Relaxed structures: WP

In WP at 2.5 GPa, every W atom was replaced by Nb or Ta. Each began in the structure of WP, and the atoms and the lattice relaxed at 2.5 GPa within its symmetry.

NbP (P-6m2), at 2.5 GPa, relaxed in PBEsol (VASP):
{"group": "P-6m2", "cell": {"a": 3.272, "c": 3.315}, "sites": [["Nb", "1e", "2/3", "1/3", 0], ["P", "1b", 0, 0, 0.5]]}
